Monoclinic Nb4TaTi3Si4 from first principles

This crystal was derived from ZrTiSi (I4/mmm) by replacing Zr by Nb, then replacing 25% of the Ti by Ta in an ordered pattern.

Structure relaxed by r2SCAN in our DFT code. Relaxed separately: PBEsol (our DFT code) and the machine-learned potential PET-OMat-S.

Computing times, on virtual CPUs of a shared AMD EPYC server
Method | k-points | One run
r2SCAN (our DFT code) | 6×6×6 | 1.8 min on 1 CPU
PBEsol (our DFT code) | 6×6×6 | 70 s on 1 CPU
OFR2 (VASP) | 6×6×6 | not given
r2SCAN+SOC (our DFT code) | 6×6×6 | 75 s on 4 CPUs
PET-OMat-S | n/a | under 1 s on 1 CPU
One run is the wall time to compute the 12-atom cell from scratch, at fixed geometry with those k-points, plus any analysis of its bands, orbitals and charges, which differs between methods.

The density of states is a broadened average over interpolated bands, and can be 20% or more from the value at the Fermi level itself.

The crystal is monoclinic, C2/m (No. 12), with a = 5.171 Å, b = 14.316 Å, c = 5.172 Å, β = 90.7°. Its sites are Si 8j (0.248, 0.3651, 0.252); Ta 2a (0, 0, 0); Ti 2d (0, 1/2, 1/2), 2c (0, 0, 1/2), 2b (0, 1/2, 0); Nb 8j (0.249, 0.1795, 0.249).

Formation energy (eV/atom): r2SCAN gives −0.626, PBEsol gives −0.635, PET-OMat-S gives −0.587
Volume per atom (Å³): r2SCAN gives 15.95, PBEsol gives 15.64, PET-OMat-S gives 16.13
Bulk modulus (GPa): PBEsol gives 182, PET-OMat-S gives 166
Density of states within 0.4 eV of E_F (states/eV per atom): r2SCAN gives 0.57, PBEsol gives 0.61
Shear modulus (GPa): PBEsol gives 84, PET-OMat-S gives 93
Debye temperature from elasticity (K): PBEsol gives 456, PET-OMat-S gives 481

It has no band gap in r2SCAN, and the states at the Fermi level are mainly Nb d and Ti d.

At 0 K, r2SCAN finds no imaginary vibration at the zone centre.